Computed properties of ZrTaSi (P-62m)

This crystal was derived from ZrMoSi (P-62m) by replacing Mo by Ta.

Our DFT code relaxed the cell in r2SCAN, with our DFT code's soft PAW datasets, plane waves to 500 eV, Gaussian smearing of 0.1 eV. That geometry also served for the hybrid HSE06 (our DFT code). A copy was also relaxed with PBEsol (our DFT code) and r2SCAN+D3(BJ)-ATM+SOC (our DFT code).

Computing times, on virtual CPUs of a shared AMD EPYC server
Method | k-points | One run
r2SCAN (our DFT code) | 5×5×9 | 42 s on 1 CPU
PBEsol (our DFT code) | 5×5×9 | 21 s on 1 CPU
OFR2 (VASP) | 5×5×9 | not given
r2SCAN+D3(BJ)-ATM+SOC (our DFT code) | 5×5×9 | 80 s on 1 CPU
HSE06 (our DFT code) | 5×5×9 | 66 s on 4 CPUs
HSE12s (our DFT code) | 5×5×9 | 70 s on 4 CPUs
One run is the wall time to compute the 9-atom cell from scratch, at fixed geometry with those k-points, plus any analysis of its bands, orbitals and charges, which differs between methods.

HSE06 tends to make a metal's bands too wide and its moments too large, so a GGA is often nearer to measurement. The density of states is a broadened average over interpolated bands, and can be 20% or more from the value at the Fermi level itself.

Property | r2SCAN | HSE06 | PBEsol | r2SCAN+D3(BJ)-ATM+SOC
Formation energy (eV/atom) | −0.691 | n/a | −0.695 | −0.722
Volume per atom (Å³) | 17.91 | n/a | 17.54 | 17.73
Density of states at E_F (states/eV per atom) | 0.90 | 0.79 | 0.93 | 0.71
Highest phonon at Γ (cm⁻¹) | n/a | n/a | 449 | n/a

It has no band gap in r2SCAN, and the states at the Fermi level are mainly Ta d and Zr d. It has none in HSE06 or HSE12s either.

At 0 K, PBEsol finds it unstable, with imaginary vibration at the zone centre (down to 60i cm⁻¹).

The crystal is hexagonal (P-62m). Its primitive cell in fractional coordinates:
a, b, c = 7.041, 7.041, 3.753 Å; α, β, γ = 90°, 90°, 120°
Si 0 0 0
Si 0.3333 0.6667 0.5
Si 0.6667 0.3333 0.5
Zr 0.4062 0 0
Zr 0.5938 0.5938 0
Zr 0 0.4062 0
Ta 0.75 0 0.5
Ta 0.25 0.25 0.5
Ta 0 0.75 0.5